Relaxed structures: Sc2In3GaN6

In Sc2In3GaN6, one Sc atom in 8 (site 1 of 2) was replaced by Y or Cd. All runs used one cell of 48 atoms, in which the atoms and the lattice relaxed.

Y substituting for Sc (site 1 of 2) in Sc2In3GaN6 (P4mm), 1 in 8, relaxed in PBE (Quantum ESPRESSO):
{"group": "I4mm", "cell": {"a": 6.52, "c": 27.524}, "sites": [["Ga", "8c", 0.2497, 0.2497, 0.2483], ["In", "2a", 0, 0, 0.3284], ["In", "2a", 0, 0, 0.8286], ["In", "4b", 0, 0.5, 0.3287], ["In", "8c", 0.2485, 0.2485, 0.4151], ["In", "8c", 0.2489, 0.2489, 0.5871], ["N", "2a", 0, 0, 0.0884], ["N", "2a", 0, 0, 0.2484], ["N", "2a", 0, 0, 0.4145], ["N", "2a", 0, 0, 0.5859], ["N", "2a", 0, 0, 0.7485], ["N", "2a", 0, 0, 0.9125], ["N", "4b", 0, 0.5, 0.0848], ["N", "4b", 0, 0.5, 0.2484], ["N", "4b", 0, 0.5, 0.4155], ["N", "8c", 0.2437, 0.2437, 0.5004], ["N", "8c", 0.2496, 0.2496, 0.3257], ["N", "8c", 0.2496, 0.2496, 0.6721], ["Sc", "2a", 0, 0, 0.1718], ["Sc", "2a", 0, 0, 0.5019], ["Sc", "2a", 0, 0, 0.6723], ["Sc", "4b", 0, 0.5, 0.0017], ["Sc", "4b", 0, 0.5, 0.1722], ["Y", "2a", 0, 0, 0.0012]]}

Cd substituting for Sc (site 1 of 2) in Sc2In3GaN6 (P4mm), 1 in 8, relaxed in PBE (Quantum ESPRESSO):
{"group": "I4mm", "cell": {"a": 6.488, "c": 27.666}, "sites": [["Cd", "2a", 0, 0, 0.0022], ["Ga", "8c", 0.2496, 0.2496, 0.2477], ["In", "2a", 0, 0, 0.3287], ["In", "2a", 0, 0, 0.828], ["In", "4b", 0, 0.5, 0.3288], ["In", "8c", 0.2497, 0.2497, 0.9168], ["In", "8c", 0.2498, 0.2498, 0.0865], ["N", "2a", 0, 0, 0.0904], ["N", "2a", 0, 0, 0.2485], ["N", "2a", 0, 0, 0.4137], ["N", "2a", 0, 0, 0.5864], ["N", "2a", 0, 0, 0.7484], ["N", "2a", 0, 0, 0.91], ["N", "4b", 0, 0.5, 0.0845], ["N", "4b", 0, 0.5, 0.2484], ["N", "4b", 0, 0.5, 0.4154], ["N", "8c", 0.239, 0.239, 0.5005], ["N", "8c", 0.2492, 0.2492, 0.3252], ["N", "8c", 0.2494, 0.2494, 0.672], ["Sc", "2a", 0, 0, 0.1718], ["Sc", "2a", 0, 0, 0.5021], ["Sc", "2a", 0, 0, 0.6719], ["Sc", "4b", 0, 0.5, 0.0021], ["Sc", "4b", 0, 0.5, 0.1723]]}
